Relaxed structures: LiYW2O8

The amount of S in LiYW2O8 was varied, by putting it in place of one O atom (site 3 of 4) in cells of 48 and 24 atoms. In each cell the atoms and the lattice relaxed.

LiYW2O8 (P2/c), relaxed in HSE06:
{"group": "P2/c", "cell": {"a": 4.957, "b": 5.968, "c": 10.922, "beta": 114.55}, "sites": [["Li", "2e", 0, 0.2576, 0.75], ["O", "4g", 0.1542, 0.3935, 0.0962], ["O", "4g", 0.2283, 0.1364, 0.6343], ["O", "4g", 0.2829, 0.1423, 0.3918], ["O", "4g", 0.3473, 0.4101, 0.8894], ["W", "4g", 0.2658, 0.3245, 0.517], ["Y", "2f", 0.5, 0.1784, 0.25]]}

S substituting for O (site 3 of 4) in LiYW2O8 (P2/c), 6.25% S, relaxed in HSE06:
24
Lattice="5.0089 -0.0375 -0.1957 -0.0385 6.0726 0.134 0.2571 0.2234 10.1222" pbc="T T T"
W 1.309 4.009 0.194
O 3.163 0.701 0.798
O 0.39 2.312 0.963
O 2.78 3.352 1.139
O 0.666 5.137 1.37
Li 4.047 4.407 2.244
Y 1.756 1.251 2.435
S 4.319 0.898 3.544
O 1.825 5.437 3.876
O 4.645 3.809 3.989
O 2.077 2.649 4.176
W 1.198 4.272 5.011
W 3.707 2.234 5.26
O 2.875 3.854 6.088
O 0.279 2.603 6.261
O 3.039 1.038 6.382
O 0.637 5.268 6.391
Li 1.429 1.748 7.621
Y 3.901 5.202 7.576
O 4.805 1.015 8.561
O 2.569 2.657 8.938
O 4.964 3.851 9.046
O 2.26 5.308 9.09
W 4.089 2.093 9.772

S substituting for O (site 3 of 4) in LiYW2O8 (P2/c), 6.25% S, relaxed in PBEsol:
24
Lattice="5.0058 -0.0424 -0.1851 -0.0445 5.9849 0.1429 0.2773 0.2355 10.0953" pbc="T T T"
W 1.303 3.955 0.211
O 3.187 0.607 0.822
O 0.382 2.266 0.979
O 2.774 3.268 1.17
O 0.678 5.107 1.398
Li 3.993 4.454 2.258
Y 1.778 1.243 2.411
S 4.353 0.864 3.533
O 1.86 5.37 3.848
O 4.628 3.771 3.988
O 2.071 2.597 4.173
W 1.197 4.23 5.018
W 3.716 2.197 5.229
O 2.863 3.81 6.089
O 0.291 2.605 6.259
O 3.051 1 6.382
O 0.646 5.274 6.382
Li 1.451 1.658 7.579
Y 3.905 5.114 7.561
O 4.83 0.988 8.531
O 2.567 2.619 8.931
O 4.968 3.815 9.056
O 2.272 5.273 9.066
W 4.101 2.051 9.763

S substituting for O (site 3 of 4) in LiYW2O8 (P2/c), 6.25% S, relaxed in r2SCAN:
24
Lattice="5.0191 -0.0393 -0.1854 -0.0408 6.0298 0.1358 0.2784 0.2249 10.1211" pbc="T T T"
W 1.305 3.998 0.212
O 3.186 0.651 0.804
O 0.386 2.294 0.97
O 2.771 3.32 1.165
O 0.661 5.143 1.386
Li 4.006 4.464 2.272
Y 1.769 1.247 2.42
S 4.355 0.879 3.554
O 1.87 5.386 3.849
O 4.655 3.793 3.995
O 2.08 2.612 4.186
W 1.207 4.25 5.01
W 3.721 2.204 5.264
O 2.877 3.824 6.098
O 0.28 2.602 6.28
O 3.048 1.006 6.399
O 0.657 5.278 6.383
Li 1.459 1.679 7.608
Y 3.923 5.14 7.577
O 4.857 0.99 8.557
O 2.603 2.635 8.936
O 4.997 3.832 9.065
O 2.281 5.296 9.094
W 4.124 2.062 9.772
